Relaxed structures: Pb4Ti2Sb2O13

One point defect at a time was put into Pb4Ti2Sb2O13: O vacancy (site 5 of 7); Sb vacancy. The perfect cell has 42 atoms. Its lattice was held, and the atoms relaxed.

A neutral O vacancy (site 5 of 7) in Pb4Ti2Sb2O13 (Imm2), 42-atom cell, relaxed in PBE (VASP):
41
Lattice="0 0 -7.4266 -7.4774 0 0 0 10.5924 0" pbc="T T T"
Sb -1.85 4.002 -7.385
O -7.402 7.277 -7.405
Pb -5.734 9.178 -7.219
O -2.299 2.596 -6.045
O -5.146 2.673 -6.01
O -6.01 5.284 -5.972
O -1.469 5.305 -5.932
Pb -3.62 6.684 -5.591
Ti -3.849 1.321 -5.537
Pb -0.192 1.337 -5.508
Ti -7.386 6.669 -5.479
O -5.215 10.574 -5.363
O -1.405 7.923 -5.19
O -2.309 10.572 -5.227
O -6.054 8.017 -5.066
Pb -5.554 3.961 -3.756
O -3.659 8.361 -3.766
O -3.918 1.79 -3.723
Pb -1.635 4.189 -3.703
O -3.663 5.305 -3.723
O -0.009 5.941 -3.729
Sb -1.858 9.239 -3.747
O -0.062 10.072 -3.719
Sb -5.542 9.397 -3.59
O -6.003 7.809 -2.287
O -1.376 7.962 -2.264
O -2.367 10.56 -2.294
Ti -3.606 1.448 -1.787
Pb -0.072 1.386 -1.845
Pb -3.795 6.643 -1.82
Ti -7.442 6.727 -1.782
O -5.171 2.584 -1.452
O -2.242 2.647 -1.458
O -5.966 5.249 -1.491
O -1.43 5.268 -1.441
O -3.779 0.608 -0.144
Pb -2.075 9.351 -0.054
O -0.121 0.012 -0.006
O -7.469 3.17 -0.014
Sb -5.594 3.974 -0.018
O -3.72 4.706 -0.035
